Relaxed structures: IrCo14Ni

One point defect at a time was put into IrCo14Ni: Co vacancy (site 1 of 5); Ir-on-Co antisite (site 2 of 5); Co vacancy (site 5 of 5). The perfect cell has 32 atoms. Its lattice was held, and the atoms relaxed.

IrCo14Ni (P4/mmm), spin-polarized, relaxed in PBEsol:
{"group": "P4/mmm", "cell": {"a": 4.955, "c": 6.972}, "sites": [["Co", "1a", 0, 0, 0], ["Co", "1c", 0.5, 0.5, 0], ["Co", "2e", 0, 0.5, 0.5], ["Co", "2f", 0, 0.5, 0], ["Co", "8r", 0.246, 0.246, 0.245], ["Ir", "1d", 0.5, 0.5, 0.5], ["Ni", "1b", 0, 0, 0.5]]}

A neutral Co vacancy (site 1 of 5) in IrCo14Ni (P4/mmm), 32-atom cell, spin-polarized, relaxed in PBEsol:
{"group": "I4/mmm", "cell": {"a": 7.008, "c": 13.945}, "sites": [["Co", "2b", 0, 0, 0.5], ["Co", "4c", 0, 0.5, 0], ["Co", "8f", 0.25, 0.25, 0.25], ["Co", "8h", 0.249, 0.249, 0], ["Co", "16n", 0, 0.2425, 0.1202], ["Co", "16n", 0, 0.2458, 0.3774], ["Ir", "4d", 0, 0.5, 0.25], ["Ni", "4e", 0, 0, 0.249]]}

A neutral Co vacancy (site 1 of 5) in IrCo14Ni (P4/mmm), 32-atom cell, spin-polarized, relaxed in r2SCAN:
{"group": "I4/mmm", "cell": {"a": 7.086, "c": 14.156}, "sites": [["Co", "2b", 0, 0, 0.5], ["Co", "4c", 0, 0.5, 0], ["Co", "8f", 0.25, 0.25, 0.25], ["Co", "8h", 0.2491, 0.2491, 0], ["Co", "16n", 0, 0.2432, 0.1205], ["Co", "16n", 0, 0.2464, 0.3777], ["Ir", "4d", 0, 0.5, 0.25], ["Ni", "4e", 0, 0, 0.2498]]}

A neutral Ir-on-Co antisite (site 2 of 5) in IrCo14Ni (P4/mmm), 32-atom cell, spin-polarized, relaxed in PBEsol:
{"group": "I4/mmm", "cell": {"a": 7.008, "c": 13.945}, "sites": [["Co", "2a", 0, 0, 0], ["Co", "4c", 0, 0.5, 0], ["Co", "8f", 0.25, 0.25, 0.25], ["Co", "8h", 0.2457, 0.2457, 0], ["Co", "16n", 0, 0.253, 0.1231], ["Co", "16n", 0, 0.2588, 0.3757], ["Ir", "2b", 0, 0, 0.5], ["Ir", "4e", 0, 0, 0.2507], ["Ni", "4d", 0, 0.5, 0.25]]}

A neutral Ir-on-Co antisite (site 2 of 5) in IrCo14Ni (P4/mmm), 32-atom cell, spin-polarized, relaxed in r2SCAN:
{"group": "I4/mmm", "cell": {"a": 7.086, "c": 14.156}, "sites": [["Co", "2a", 0, 0, 0], ["Co", "4c", 0, 0.5, 0], ["Co", "8f", 0.25, 0.25, 0.25], ["Co", "8h", 0.246, 0.246, 0], ["Co", "16n", 0, 0.2528, 0.1229], ["Co", "16n", 0, 0.2586, 0.3758], ["Ir", "2b", 0, 0, 0.5], ["Ir", "4e", 0, 0, 0.2501], ["Ni", "4d", 0, 0.5, 0.25]]}

A neutral Co vacancy (site 5 of 5) in IrCo14Ni (P4/mmm), 32-atom cell, spin-polarized, relaxed in PBEsol:
31
Lattice="-4.9553 -4.9553 0 4.9553 -4.9553 0 0 4.9553 6.9724" pbc="T T T"
Co 0.004 -7.439 0.014
Co -2.484 -4.951 0.014
Co 2.474 -4.951 0.006
Co -4.945 -4.945 0.012
Co -2.487 -2.487 0.03
Co 0.005 -2.481 0.006
Co 2.475 -2.48 0.004
Co -1.218 -6.174 1.714
Co 1.213 -6.185 1.704
Co -1.23 -3.743 1.704
Co 1.22 -3.735 1.706
Co 3.769 -3.735 1.704
Co -1.216 -1.216 1.713
Co 1.221 -1.186 1.704
Ir -2.505 -2.505 3.445
Co -0.001 -7.428 3.488
Co -2.473 -4.956 3.488
Ni 0.006 -4.95 3.49
Co -0.002 -2.474 3.478
Ir 2.474 -2.481 3.48
Co -2.474 -0.002 3.478
Ni 0.012 0.012 3.48
Co -1.236 -1.236 5.246
Co 1.221 1.221 5.247
Co -1.219 -3.73 5.268
Co 1.225 -3.731 5.284
Co -3.73 -1.219 5.268
Co 1.219 -1.224 5.26
Co 3.733 -1.223 5.276
Co -1.224 1.219 5.26
Co -0.002 -0.002 6.964

A neutral Co vacancy (site 5 of 5) in IrCo14Ni (P4/mmm), 32-atom cell, spin-polarized, relaxed in r2SCAN:
31
Lattice="-5.0103 -5.0103 0 5.0103 -5.0103 0 0 5.0103 7.0782" pbc="T T T"
Co 0.002 -7.514 0.01
Co -5.001 -5.001 0.004
Co -2.504 -5.008 0.01
Co 2.5 -5.005 0.005
Co -2.515 -2.515 0.026
Co 0.005 -2.51 0.005
Co 2.499 -2.511 0.008
Co 1.223 -6.251 1.735
Co -1.232 -6.242 1.735
Co -1.241 -3.787 1.735
Co 1.232 -3.778 1.74
Co 3.811 -3.777 1.738
Co -1.227 -1.227 1.733
Co 1.233 -1.199 1.738
Co -2.507 -5.008 3.533
Ni 0.005 -5.005 3.548
Co 2.506 -5.009 3.532
Co -5.008 -2.507 3.533
Ir -2.526 -2.526 3.496
Co 0.001 -2.504 3.532
Ir 2.501 -2.509 3.535
Ni 0.009 0.009 3.53
Co -1.236 -3.768 5.346
Co -1.251 -1.251 5.327
Co -3.768 -1.236 5.346
Co 1.232 -1.235 5.342
Co -1.235 1.232 5.342
Co 1.235 1.235 5.332
Co 1.24 -3.771 5.362
Co 3.771 -1.239 5.351
Co 0.003 0.003 7.072
